Relaxed structures: GeSi3

The amount of P in GeSi3 was varied, by putting it in place of one Si atom (next to 2 Ge and 2 Si) in cells of 32, 16 and 8 atoms. In each cell the atoms and the lattice relaxed.

GeSi3 (Cmcm), relaxed in PBE (ABINIT):
{"group": "Cmcm", "cell": {"a": 7.825, "b": 11.051, "c": 3.915}, "sites": [["Ge", "4c", 0, 0.1877, 0.75], ["Si", "4c", 0, 0.3156, 0.25], ["Si", "8g", 0.2467, 0.439, 0.25]]}

P substituting for Si (next to 2 Ge and 2 Si) in GeSi3 (Cmcm), 4.17% P, relaxed in PBEsol (GPAW):
{"group": "Fmm2", "cell": {"a": 7.789, "b": 15.516, "c": 21.859}, "sites": [["Ge", "4a", 0, 0, 0.2189], ["Ge", "4a", 0, 0, 0.7185], ["Ge", "8b", 0.25, 0.25, 0.2821], ["Ge", "8c", 0, 0.2488, 0.4692], ["Ge", "8d", 0.2459, 0, 0.0316], ["P", "4a", 0, 0, 0.4675], ["Si", "4a", 0, 0, 0.9655], ["Si", "8b", 0.25, 0.25, 0.0325], ["Si", "8c", 0, 0.1217, 0.4056], ["Si", "8c", 0, 0.1247, 0.905], ["Si", "8c", 0, 0.1259, 0.1549], ["Si", "8c", 0, 0.127, 0.6556], ["Si", "8c", 0, 0.2498, 0.2177], ["Si", "8d", 0.2495, 0, 0.7822], ["Si", "16e", 0.2488, 0.1275, 0.5945], ["Si", "16e", 0.2498, 0.1222, 0.8448]]}

P substituting for Si (next to 2 Ge and 2 Si) in GeSi3 (Cmcm), 4.17% P, relaxed in PBE (CP2K):
{"group": "Fmm2", "cell": {"a": 7.845, "b": 15.623, "c": 22.027}, "sites": [["Ge", "4a", 0, 0, 0.031], ["Ge", "4a", 0, 0, 0.5314], ["Ge", "8b", 0.25, 0.25, 0.4682], ["Ge", "8c", 0, 0.2488, 0.7807], ["Ge", "8d", 0.2448, 0, 0.2184], ["P", "4a", 0, 0, 0.783], ["Si", "4a", 0, 0, 0.2848], ["Si", "8b", 0.25, 0.25, 0.2172], ["Si", "8c", 0, 0.1216, 0.8447], ["Si", "8c", 0, 0.1243, 0.3451], ["Si", "8c", 0, 0.1264, 0.095], ["Si", "8c", 0, 0.1272, 0.5946], ["Si", "8c", 0, 0.2499, 0.0327], ["Si", "8d", 0.2495, 0, 0.4674], ["Si", "16e", 0.2491, 0.1278, 0.6553], ["Si", "16e", 0.2497, 0.122, 0.4051]]}

P substituting for Si (next to 2 Ge and 2 Si) in GeSi3 (Cmcm), 8.33% P, relaxed in PBEsol (GPAW):
16
Lattice="-3.881 5.4751 -3.8732 3.881 5.4751 -3.8732 3.881 -5.4751 -3.8732" pbc="T T T"
Si 3.881 1.987 -8.715
Si 1.906 6.138 -8.715
Si 1.99 -0.662 -6.788
Si 5.772 -0.662 -6.788
Si 0 3.447 -6.778
Ge 3.881 3.445 -6.812
Si 1.891 4.813 -6.768
Ge 0 8.92 -6.745
Ge 3.881 -3.424 -4.842
Si 1.975 0.663 -4.842
P 3.881 2.008 -4.842
Ge 0 2.052 -4.842
Si -1.923 6.146 -4.842
Si 1.923 6.146 -4.842
Si 1.99 -0.662 -2.895
Si 0 3.447 -2.905

P substituting for Si (next to 2 Ge and 2 Si) in GeSi3 (Cmcm), 8.33% P, relaxed in PBE (CP2K):
16
Lattice="-3.9084 5.52 -3.9025 3.9084 5.52 -3.9025 3.9084 -5.52 -3.9025" pbc="T T T"
Si 3.908 1.999 -8.781
Si 1.914 6.183 -8.781
Ge 3.908 3.475 -6.868
Si 2.01 -0.664 -6.838
Si 5.807 -0.664 -6.838
Si 0 3.482 -6.83
Si 1.898 4.856 -6.821
Ge 0 8.995 -6.791
Ge 3.908 -3.45 -4.878
Si 1.995 0.663 -4.878
P 3.908 2.013 -4.878
Ge 0 2.07 -4.878
Si -1.93 6.193 -4.878
Si 1.93 6.193 -4.878
Si 2.01 -0.664 -2.918
Si 0 3.482 -2.927

P substituting for Si (next to 2 Ge and 2 Si) in GeSi3 (Cmcm), 16.7% P, relaxed in PBEsol (GPAW):
8
Lattice="0 0 3.8661 3.8582 -5.4751 0 3.8582 5.4751 0" pbc="T T T"
Si 3.858 -2.031 0.967
Si 1.993 -0.657 0.967
Si 5.724 -0.657 0.967
Ge 3.858 3.453 0.967
Ge 3.858 -3.418 2.9
Si 1.958 0.661 2.9
Si 5.759 0.661 2.9
P 3.858 1.987 2.9

P substituting for Si (next to 2 Ge and 2 Si) in GeSi3 (Cmcm), 16.7% P, relaxed in PBE (ABINIT):
8
Lattice="0 0 3.8951 3.8884 -5.5189 0 3.8884 5.5189 0" pbc="T T T"
Si 3.888 -2.04 0.974
Si 2.009 -0.658 0.974
Si 5.768 -0.658 0.974
Ge 3.888 3.482 0.974
Ge 3.888 -3.444 2.921
Si 1.974 0.664 2.921
Si 5.802 0.664 2.921
P 3.888 1.99 2.921

P substituting for Si (next to 2 Ge and 2 Si) in GeSi3 (Cmcm), 16.7% P, relaxed in r2SCAN (VASP):
8
Lattice="0 0 3.8645 3.8554 -5.4699 0 3.8554 5.4699 0" pbc="T T T"
Si 3.855 -2.031 0.966
Si 1.989 -0.656 0.966
Si 5.721 -0.656 0.966
Ge 3.855 3.452 0.966
Ge 3.855 -3.416 2.898
Si 1.955 0.662 2.898
Si 5.755 0.662 2.898
P 3.855 1.983 2.898
